Relaxed structures from a DFT study of Na on Ga's site in Ga2O3 (C2/m)

They can include metastable forms and reference structures, such as a clean host or a free molecule. Learned potentials proposed many of the starting structures, and made any amorphous part.

A periodic cell (32 Ga and 48 O atoms), relaxed in DD-RSH-CAM:
80
Lattice="7.5168 1.5199 -5.6385 -6.1282 7.5993 -0.0024 4.7396 7.5993 5.6432" pbc="T T T"
O 3.432 6.074 -5.282
Ga 5.317 3.036 -4.612
Ga 5.318 6.078 -4.612
O 7.232 3.037 -4.293
O 1.111 7.592 -4.305
Ga 8.203 4.56 -3.992
Ga 2.081 6.071 -3.994
Ga 2.071 9.112 -3.992
O 5.029 1.514 -3.454
O 5.009 4.556 -3.454
O 5.007 7.6 -3.454
O 2.502 3.036 -2.211
O 2.493 6.073 -2.212
O 8.628 7.595 -2.209
O 2.477 9.115 -2.212
O 2.497 12.153 -2.213
Ga 5.432 4.558 -1.673
Ga -0.692 6.073 -1.679
Ga 5.435 7.598 -1.673
Ga -0.694 9.114 -1.672
Ga 5.439 10.636 -1.673
O 0.278 4.55 -1.375
O 6.407 6.077 -1.373
O 0.278 7.597 -1.365
O 6.412 9.116 -1.372
O 0.277 10.638 -1.377
O 6.415 12.156 -1.375
Ga 2.193 1.516 -1.056
Ga 8.323 6.075 -1.051
Ga 2.188 7.592 -1.052
Ga 2.189 10.635 -1.054
Ga 2.189 4.553 -1.05
Ga 8.323 9.116 -1.047
O 4.078 4.558 -0.388
O -2.052 6.078 -0.386
O 4.076 7.601 -0.393
O -2.047 9.118 -0.387
O 10.213 9.11 -0.387
O 4.078 10.634 -0.395
O 4.085 13.669 -0.391
O 2.041 3.033 0.362
O 2.043 6.072 0.364
O -4.09 7.601 0.36
O 8.176 7.592 0.368
O 2.042 9.118 0.365
O 8.176 10.624 0.368
O 2.044 12.162 0.361
Ga 3.93 6.071 1.03
Ga -2.198 7.598 1.016
Ga 3.929 9.114 1.022
Ga -2.196 10.637 1.025
Ga 3.933 12.154 1.025
Ga 3.937 15.197 1.025
O 5.846 12.151 1.348
O -0.289 4.559 1.352
O 5.841 6.077 1.351
O -0.289 7.597 1.356
O 5.841 9.114 1.351
O -0.285 10.635 1.353
Ga 0.687 6.078 1.649
Ga 6.818 7.596 1.65
Ga 0.69 9.114 1.649
Ga 0.689 12.157 1.645
Ga 6.82 10.631 1.651
O 3.62 4.553 2.189
O 3.622 7.593 2.184
O -2.511 9.117 2.184
O 3.625 10.636 2.183
O 3.638 13.675 2.181
O 1.115 9.116 3.43
O 1.119 12.158 3.424
O 1.115 15.198 3.426
Ga 4.046 7.593 3.963
Ga 4.043 10.632 3.965
Ga -2.079 12.155 3.965
O 5.02 9.113 4.263
O -1.1 13.675 4.255
Ga 0.81 10.64 4.579
Ga 0.806 13.68 4.59
O 2.69 10.632 5.253

A periodic cell (31 Ga, 1 Na and 48 O atoms, charge +4), relaxed in HSE06:
80
Lattice="7.5168 1.5199 -5.6385 -6.1282 7.5993 -0.0024 4.7396 7.5993 5.6432" pbc="T T T"
O 3.575 6.156 -5.488
Ga 5.247 3.015 -4.682
Ga 5.348 5.883 -4.458
O 7.118 3.086 -4.318
O 1.072 7.574 -4.269
Ga 2.274 6.19 -4.151
O 4.849 4.421 -3.419
O 4.816 7.285 -3.401
O -0.859 9.034 -3.366
Ga 1.131 9.164 -3.352
O 2.603 3.122 -2.289
O 2.184 6.148 -2.254
O 2.62 12.065 -2.275
Ga 0.172 6.103 -2.193
O 8.741 7.531 -2.206
O 2.489 9.085 -2.167
Ga 5.482 4.472 -1.697
Ga 5.461 7.497 -1.722
O 6.474 9.062 -1.616
Ga -0.827 9.061 -1.481
Ga 5.558 10.635 -1.505
O 6.472 5.987 -1.382
O 0.328 10.528 -1.438
O 6.506 12.184 -1.384
O 0.329 4.555 -1.282
Ga 2.198 1.675 -1.221
Ga 8.355 5.994 -1.109
O 0.244 7.597 -1.095
Ga 8.35 9.054 -1.081
Ga 2.255 4.559 -1.026
Ga 2.282 10.621 -1.022
Ga 2.299 7.644 -0.919
O 4.138 4.577 -0.419
O 4.176 7.581 -0.373
O 10.218 9.091 -0.36
O -2.207 9.191 -0.358
O 4.084 13.608 -0.423
O 4.178 10.618 -0.321
O 2.026 3.086 0.326
O 2.145 6.073 0.326
O 8.163 10.6 0.305
O 2.08 12.106 0.292
O 8.195 7.594 0.357
O 2.161 9.151 0.387
O -4.17 7.007 0.59
O -4.366 8.157 0.831
Ga -2.212 10.712 0.946
Ga 3.932 15.104 0.899
Ga 4.024 6.115 1.034
Ga 3.971 12.141 1.017
Na -2.074 7.529 1.144
Ga 4.034 9.129 1.092
O -0.297 10.55 1.308
O 5.923 12.274 1.336
O -0.282 4.547 1.376
O 5.906 6.069 1.442
O 0.005 7.56 1.352
O 5.937 9.128 1.358
Ga 0.697 12.092 1.503
Ga 0.693 2.994 1.612
Ga 6.836 10.715 1.604
Ga 0.892 5.929 1.657
Ga 6.892 7.599 1.664
Ga 0.883 9.184 1.683
O 3.603 4.587 2.13
O 3.642 7.612 2.194
O 3.688 10.659 2.209
O 3.651 13.668 2.167
O -2.589 9.354 2.369
O 1.257 12.043 3.261
O 1.244 9.075 3.44
O 1.154 15.145 3.532
Ga -2.138 12.089 3.897
Ga 4.031 7.621 3.976
Ga 4.067 10.68 3.992
Ga 0.622 13.472 4.187
O 5.062 9.125 4.27
O -1.192 13.635 4.262
Ga 0.89 10.6 4.532
O 2.723 10.651 5.284

A periodic cell (31 Ga, 1 Na and 48 O atoms, charge +4), relaxed in DD-RSH-CAM:
80
Lattice="7.5168 1.5199 -5.6385 -6.1282 7.5993 -0.0024 4.7396 7.5993 5.6432" pbc="T T T"
O 3.58 6.162 -5.482
Ga 5.262 3.01 -4.698
Ga 5.342 5.875 -4.45
O 7.123 3.075 -4.314
O 1.09 7.581 -4.281
Ga 2.273 6.191 -4.15
Ga 8.205 4.503 -4.022
O 4.881 4.403 -3.433
O 4.837 7.26 -3.377
O -0.844 9.025 -3.373
Ga 1.124 9.158 -3.352
O 2.569 3.13 -2.287
O 2.185 6.148 -2.258
O 2.571 12.073 -2.266
Ga 0.194 6.107 -2.201
O 8.691 7.527 -2.208
O 2.462 9.1 -2.146
Ga 5.477 4.457 -1.704
Ga 5.455 7.477 -1.696
O 6.447 9.047 -1.57
Ga -0.819 9.048 -1.488
Ga 5.566 10.626 -1.462
O 6.457 5.969 -1.366
O 0.317 10.52 -1.438
O 6.498 12.177 -1.367
O 0.339 4.558 -1.3
Ga 2.205 1.675 -1.24
Ga 8.341 5.988 -1.107
O 0.265 7.606 -1.146
Ga 8.339 9.044 -1.075
Ga 2.248 4.563 -1.022
Ga 2.268 10.631 -1.017
Ga 2.288 7.65 -0.922
O 4.124 4.571 -0.438
O 4.153 7.575 -0.367
O 10.217 9.088 -0.371
O -2.212 9.202 -0.382
O 4.075 13.61 -0.44
O 4.163 10.628 -0.317
O 2.031 3.094 0.338
O 2.14 6.074 0.338
O 8.174 10.594 0.31
O 2.081 12.1 0.302
O 8.203 7.593 0.358
O 2.166 9.152 0.404
O -4.115 7.036 0.567
O -4.348 8.147 0.835
Ga -2.207 10.732 0.914
Ga 3.945 15.101 0.89
Ga 4.016 6.129 1.04
Ga 3.981 12.139 1.013
Ga 4.034 9.141 1.101
Na -2.07 7.558 1.263
O 5.94 9.144 1.347
O -0.293 10.555 1.289
O 5.937 12.275 1.326
O -0.282 4.531 1.359
O 5.906 6.079 1.418
O 0.024 7.563 1.363
Ga 0.683 12.103 1.489
Ga 6.881 7.609 1.646
Ga 6.846 10.724 1.603
Ga 0.887 5.904 1.656
Ga 0.89 9.211 1.69
O 3.643 4.592 2.118
O 3.701 13.663 2.137
O 3.679 7.626 2.201
O 3.714 10.664 2.216
O -2.521 9.394 2.387
O 1.203 12.03 3.254
O 1.187 9.068 3.446
O 1.11 15.136 3.512
Ga -2.142 12.075 3.889
Ga 4.044 7.623 3.982
Ga 4.08 10.682 3.998
Ga 0.599 13.462 4.172
O -1.202 13.626 4.249
O 5.068 9.127 4.286
Ga 0.881 10.596 4.537
O 2.715 10.642 5.269
